Magnetic moments of La4Fe3Sn8 (Pmm2)

The starting structure is that of La4Ni3Sn8 (Pmm2), with Ni replaced by Fe.

Method
VASP relaxed the atoms and the lattice in PBE, with PBE PAW potentials (Fe_pv, Sn_d, La), a 520 eV cutoff, Gaussian smearing of 0.1 eV and 6×6×2 k-points along the computed cell's own vectors. The spins are collinear and spin–orbit coupling is left out, so no moment has an orbital part. An atom's moment is the part within a sphere round it, so the atoms' moments needn't add up to the cell's. In a test, such moments on V to Ni lay typically 0.2 to 0.4 μB from measured ordered moments. In a test, a search of spin orders like the one below ended with antiparallel spins for three in four known antiferromagnets, and with parallel ones for seven in eight ferromagnets.

Computing times, on virtual CPUs of a shared Intel Xeon server
Method | k-points | Work | Runs | Total CPU time
PBE (VASP) | 6×6×2 | 1 cell of 15 atoms, relaxed | 8 | 22 h
A total includes any relaxation, mostly from another method's geometry, and further runs for band edges, spin states, other properties or references, whose cells and meshes can differ.

A machine-learned potential finds that the relaxed structure, once disturbed, distorts and gains about 10 meV per atom or more. The PBE formation energy is against the pure elements, each relaxed by the same method, and has no fitted corrections. In a test on known compounds, such values lay typically 0.05 eV per atom from measured enthalpies, and over 0.18 in one case of ten. It doesn't show whether the crystal is stable against other compounds.

Structure
The crystal is orthorhombic, Pmm2 (No. 25), with a = 4.668 Å, b = 4.700 Å, c = 17.525 Å. These and the sites are of the conventional cell, and the computed one has 15 atoms.

Element | Site | Position | Spin moment in PBE (μB)
Fe | 1a | 0, 0, 0.6877 | −1.78
Fe | 1c | 1/2, 0, 0.2993 | 1.66
Fe | 1d | 1/2, 1/2, 0.8173 | 1.87
Sn | 1b | 0, 1/2, 0.0719 | −0.02
Sn | 1a | 0, 0, 0.5454 | 0.02
Sn | 1c | 1/2, 0, 0.4433 | −0.01
Sn | 1d | 1/2, 1/2, 0.9599 | −0.02
Sn | 1a | 0, 0, 0.2433 | −0.01
Sn | 1b | 0, 1/2, 0.7514 | −0.01
Sn | 1d | 1/2, 1/2, 0.2425 | −0.02
Sn | 1c | 1/2, 0, 0.7520 | 0.00
La | 1b | 0, 1/2, 0.3920 | −0.02
La | 1a | 0, 0, 0.8960 | −0.01
La | 1c | 1/2, 0, 0.1060 | 0.00
La | 1d | 1/2, 1/2, 0.6067 | 0.03

Results
Net spin moment of the 15-atom cell: PBE gives 1.76 μB
Formation energy: PBE gives −0.441 eV/atom
Volume: PBE gives 25.63 Å³ per atom

In PBE the state given has antiparallel spins that don't cancel, and no gap or one of under 0.1 eV. Its spins started with sizes of 3 μB on Fe. The crystal was first relaxed from a start with parallel spins, and two other patterns of signs were then tried at that geometry. The lower lay 6 meV per atom of Fe below the first state, so it was relaxed in its turn and is the one given. The first had parallel spins, with a net moment of 5.48 μB for this cell. So small a difference leaves the true order open. The relaxation kept the symmetry of the atoms and their starting spins. Any distortions of under 0.02 Å were then averaged out.